Crystal record: NaGdTe2 (Fd-3m)

The starting structure is that of NaPrTe2 (Fd-3m), with Pr replaced by Gd.

Method
VASP relaxed the atoms and the lattice in PBE+U, with PBE PAW potentials (Na_pv, Te, Gd), a 520 eV cutoff, Gaussian smearing of 0.05 eV, U = 6 eV on Gd f and 3×3×3 k-points along the computed cell's own vectors. The spins are collinear and spin–orbit coupling is left out, so no moment has an orbital part. An atom's moment is the part within a sphere round it, so the atoms' moments needn't add up to the cell's. In a test, a search of spin orders like the one below ended with antiparallel spins for three in four known antiferromagnets, and with parallel ones for seven in eight ferromagnets.

Computing times, on virtual CPUs of a shared Intel Xeon server
Method | k-points | Work | Runs | Total CPU time
PBE+U (VASP) | 3×3×3 | 1 cell of 16 atoms, relaxed | 4 | 2.1 h
A total includes any relaxation, mostly from another method's geometry, and further runs for band edges, spin states, other properties or references, whose cells and meshes can differ.

The PBE+U formation energy is against the pure elements, each relaxed by the same method. It includes the fitted corrections of Wang et al. (2021) that the Materials Project uses: −0.422 eV for each Te. In a test on known compounds, such values lay typically 0.05 eV per atom from measured enthalpies, and over 0.18 in one case of ten. It doesn't show whether the crystal is stable against other compounds.

Structure
The crystal is cubic, Fd-3m (No. 227, origin choice 1), with a = 12.771 Å. These and the sites are of the conventional cell, and the computed one has 16 atoms.

Element | Site | Position | Spin moment in PBE+U (μB)
Na | 16c | 0.1250, 0.1250, 0.1250 | 0.00
Te | 32e | 0.1205, 0.1205, 0.3795 | −0.04
Gd | 16d | 0.1250, 0.1250, 0.6250 | 6.88

Results
Property | Method and value
Net spin moment of the 16-atom cell | PBE+U gives 28.00 μB
Formation energy | PBE+U gives −1.521 eV/atom
Volume | PBE+U gives 32.55 Å³ per atom

In PBE+U the state given has parallel spins, and a gap at the computed k-points. Its spins started with sizes of 7 μB on Gd. The crystal was first relaxed from a start with parallel spins, and two other patterns of signs were then tried at that geometry. The first state is the one given. The nearest other had antiparallel spins that cancel, and lay within 1 meV per atom of Gd of it, above or below. So small a difference leaves the true order open. The relaxation kept the symmetry of the atoms and their starting spins. Any distortions of under 0.02 Å were then averaged out.